Relaxed structures: AgAl

Films of AgAl were cut with (0001) or (10-10) faces. Each has the bulk's composition, and bare surfaces. The in-plane lattice was held at the bulk's, and all atoms relaxed.

AgAl (P63/m), relaxed in r2SCAN (our DFT code) (doubtful: the k-mesh, or the interpolation on it, may be too coarse):
{"group": "P6_3/m", "cell": {"a": 7.249, "c": 4.717}, "sites": [["Ag", "6h", 0.0782, 0.6206, 0.75], ["Al", "6h", 0.0396, 0.7977, 0.25]]}

AgAl (P63/m), relaxed in PBEsol (our DFT code) (doubtful: the k-mesh, or the interpolation on it, may be too coarse):
{"group": "P6_3/m", "cell": {"a": 7.192, "c": 4.708}, "sites": [["Ag", "6h", 0.0809, 0.6224, 0.75], ["Al", "6h", 0.0436, 0.7964, 0.25]]}

AgAl (P63/m), relaxed in OFR2 (VASP):
{"group": "P6_3/m", "cell": {"a": 7.197, "c": 4.696}, "sites": [["Ag", "6h", 0.0792, 0.6208, 0.75], ["Al", "6h", 0.0408, 0.7971, 0.25]]}

The (0001) surface of AgAl (P63/m), 9.4 Å film, relaxed in r2SCAN (our DFT code) (doubtful: the k-mesh, or the interpolation on it, may be too coarse):
24
Lattice="7.2483 0 0 -3.6242 6.2772 0 0 0 20.0634" pbc="T T F"
Al 1.594 0.236 6.533
Al 6.247 1.263 6.533
Ag 1.074 2.902 6.518
Ag -1.648 3.896 6.518
Al 3.031 4.779 6.533
Ag 0.574 5.756 6.518
Ag 3.03 0.518 8.867
Al 0.582 1.548 8.863
Ag 5.284 2.365 8.867
Ag 2.558 3.394 8.867
Al -2.575 4.999 8.863
Al 1.993 6.007 8.863
Al 1.632 0.27 11.2
Al 6.199 1.278 11.2
Ag 1.066 2.884 11.197
Ag -1.66 3.912 11.197
Al 3.042 4.729 11.2
Ag 0.594 5.759 11.197
Ag 3.05 0.521 13.545
Al 0.593 1.499 13.53
Ag 5.272 2.381 13.545
Ag 2.55 3.375 13.545
Al -2.623 5.015 13.53
Al 2.03 6.041 13.53

The (0001) surface of AgAl (P63/m), 9.4 Å film, relaxed in PBEsol (our DFT code) (doubtful: the k-mesh, or the interpolation on it, may be too coarse):
24
Lattice="7.1918 0 0 -3.5959 6.2283 0 0 0 20.0634" pbc="T T F"
Al 1.608 0.262 6.524
Al 6.16 1.262 6.524
Ag 1.043 2.877 6.541
Ag -1.626 3.886 6.541
Al 3.019 4.704 6.524
Ag 0.582 5.693 6.541
Ag 3.004 0.529 8.868
Al 0.566 1.564 8.867
Ag 5.232 2.337 8.868
Ag 2.552 3.362 8.868
Al -2.524 4.956 8.867
Al 1.959 5.936 8.867
Al 1.637 0.292 11.197
Al 6.12 1.272 11.197
Ag 1.044 2.866 11.196
Ag -1.636 3.891 11.196
Al 3.03 4.664 11.197
Ag 0.592 5.699 11.196
Ag 3.014 0.535 13.522
Al 0.577 1.524 13.539
Ag 5.221 2.342 13.522
Ag 2.553 3.351 13.522
Al -2.565 4.967 13.539
Al 1.988 5.966 13.539
